Relaxed structures: Mg5Zr3

Biaxial strain was applied to Mg5Zr3 in the (001) plane. Positive strain is tensile. The atoms and the rest of the lattice relaxed, so that the only stress is the imposed one.

Mg5Zr3 (I4/mmm), unstable to distortion according to a learned potential, relaxed in MS-PBEl (VASP):
{"group": "I4/mmm", "cell": {"a": 4.37, "c": 18.761}, "sites": [["Mg", "2b", 0, 0, 0.5], ["Mg", "8g", 0, 0.5, 0.1232], ["Zr", "2a", 0, 0, 0], ["Zr", "4e", 0, 0, 0.2414]]}

Mg5Zr3 (I4/mmm), -1.5% biaxial strain in the (001) plane, relaxed in r2SCAN (our DFT code):
{"group": "I4/mmm", "cell": {"a": 4.278, "c": 19.173}, "sites": [["Mg", "2b", 0, 0, 0.5], ["Mg", "8g", 0, 0.5, 0.1226], ["Zr", "2a", 0, 0, 0], ["Zr", "4e", 0, 0, 0.2391]]}

Mg5Zr3 (I4/mmm), -1.5% biaxial strain in the (001) plane, relaxed in PBEsol (our DFT code):
{"group": "I4/mmm", "cell": {"a": 4.228, "c": 19.043}, "sites": [["Mg", "2b", 0, 0, 0.5], ["Mg", "8g", 0, 0.5, 0.1226], ["Zr", "2a", 0, 0, 0], ["Zr", "4e", 0, 0, 0.2397]]}

Mg5Zr3 (I4/mmm), -1.5% biaxial strain in the (001) plane, relaxed in MS-PBEl (VASP):
{"group": "I4/mmm", "cell": {"a": 4.305, "c": 19.137}, "sites": [["Mg", "2b", 0, 0, 0.5], ["Mg", "8g", 0, 0.5, 0.1229], ["Zr", "2a", 0, 0, 0], ["Zr", "4e", 0, 0, 0.2402]]}

Mg5Zr3 (I4/mmm), -1.5% biaxial strain in the (001) plane, relaxed in HSE06 (our DFT code):
{"group": "I4/mmm", "cell": {"a": 4.242, "c": 19.315}, "sites": [["Mg", "2b", 0, 0, 0.5], ["Mg", "8g", 0, 0.5, 0.1231], ["Zr", "2a", 0, 0, 0], ["Zr", "4e", 0, 0, 0.2373]]}

Mg5Zr3 (I4/mmm), -3% biaxial strain in the (001) plane, relaxed in r2SCAN (our DFT code):
{"group": "I4/mmm", "cell": {"a": 4.213, "c": 19.451}, "sites": [["Mg", "2b", 0, 0, 0.5], ["Mg", "8g", 0, 0.5, 0.1223], ["Zr", "2a", 0, 0, 0], ["Zr", "4e", 0, 0, 0.2383]]}

Mg5Zr3 (I4/mmm), -3% biaxial strain in the (001) plane, relaxed in PBEsol (our DFT code):
{"group": "I4/mmm", "cell": {"a": 4.164, "c": 19.348}, "sites": [["Mg", "2b", 0, 0, 0.5], ["Mg", "8g", 0, 0.5, 0.1223], ["Zr", "2a", 0, 0, 0], ["Zr", "4e", 0, 0, 0.2387]]}

Mg5Zr3 (I4/mmm), -3% biaxial strain in the (001) plane, relaxed in MS-PBEl (VASP):
{"group": "I4/mmm", "cell": {"a": 4.24, "c": 19.473}, "sites": [["Mg", "2b", 0, 0, 0.5], ["Mg", "8g", 0, 0.5, 0.1226], ["Zr", "2a", 0, 0, 0], ["Zr", "4e", 0, 0, 0.2389]]}

Mg5Zr3 (I4/mmm), -3% biaxial strain in the (001) plane, relaxed in HSE06 (our DFT code):
{"group": "I4/mmm", "cell": {"a": 4.177, "c": 19.547}, "sites": [["Mg", "2b", 0, 0, 0.5], ["Mg", "8g", 0, 0.5, 0.1227], ["Zr", "2a", 0, 0, 0], ["Zr", "4e", 0, 0, 0.2368]]}

Mg5Zr3 (I4/mmm), -4.5% biaxial strain in the (001) plane, relaxed in r2SCAN (our DFT code):
{"group": "I4/mmm", "cell": {"a": 4.148, "c": 19.677}, "sites": [["Mg", "2b", 0, 0, 0.5], ["Mg", "8g", 0, 0.5, 0.1221], ["Zr", "2a", 0, 0, 0], ["Zr", "4e", 0, 0, 0.2379]]}

Mg5Zr3 (I4/mmm), -4.5% biaxial strain in the (001) plane, relaxed in PBEsol (our DFT code):
{"group": "I4/mmm", "cell": {"a": 4.099, "c": 19.568}, "sites": [["Mg", "2b", 0, 0, 0.5], ["Mg", "8g", 0, 0.5, 0.122], ["Zr", "2a", 0, 0, 0], ["Zr", "4e", 0, 0, 0.2382]]}

Mg5Zr3 (I4/mmm), -4.5% biaxial strain in the (001) plane, relaxed in MS-PBEl (VASP):
{"group": "I4/mmm", "cell": {"a": 4.174, "c": 19.717}, "sites": [["Mg", "2b", 0, 0, 0.5], ["Mg", "8g", 0, 0.5, 0.1223], ["Zr", "2a", 0, 0, 0], ["Zr", "4e", 0, 0, 0.2384]]}

Mg5Zr3 (I4/mmm), -4.5% biaxial strain in the (001) plane, relaxed in HSE06 (our DFT code):
{"group": "I4/mmm", "cell": {"a": 4.113, "c": 19.782}, "sites": [["Mg", "2b", 0, 0, 0.5], ["Mg", "8g", 0, 0.5, 0.1222], ["Zr", "2a", 0, 0, 0], ["Zr", "4e", 0, 0, 0.2361]]}

Mg5Zr3 (I4/mmm), -4.5% biaxial strain in the (001) plane, other dimensions held, relaxed in r2SCAN (our DFT code):
{"group": "I4/mmm", "cell": {"a": 4.148, "c": 18.782}, "sites": [["Mg", "2b", 0, 0, 0.5], ["Mg", "8g", 0, 0.5, 0.1221], ["Zr", "2a", 0, 0, 0], ["Zr", "4e", 0, 0, 0.2385]]}

Mg5Zr3 (I4/mmm), -4.5% biaxial strain in the (001) plane, other dimensions held, relaxed in PBEsol (our DFT code):
{"group": "I4/mmm", "cell": {"a": 4.099, "c": 18.697}, "sites": [["Mg", "2b", 0, 0, 0.5], ["Mg", "8g", 0, 0.5, 0.1221], ["Zr", "2a", 0, 0, 0], ["Zr", "4e", 0, 0, 0.2393]]}

Mg5Zr3 (I4/mmm), -4.5% biaxial strain in the (001) plane, other dimensions held, relaxed in MS-PBEl (VASP):
{"group": "I4/mmm", "cell": {"a": 4.174, "c": 18.756}, "sites": [["Mg", "2b", 0, 0, 0.5], ["Mg", "8g", 0, 0.5, 0.1223], ["Zr", "2a", 0, 0, 0], ["Zr", "4e", 0, 0, 0.2395]]}

Mg5Zr3 (I4/mmm), -4.5% biaxial strain in the (001) plane, other dimensions held, relaxed in HSE06 (our DFT code):
{"group": "I4/mmm", "cell": {"a": 4.113, "c": 19.069}, "sites": [["Mg", "2b", 0, 0, 0.5], ["Mg", "8g", 0, 0.5, 0.1224], ["Zr", "2a", 0, 0, 0], ["Zr", "4e", 0, 0, 0.237]]}
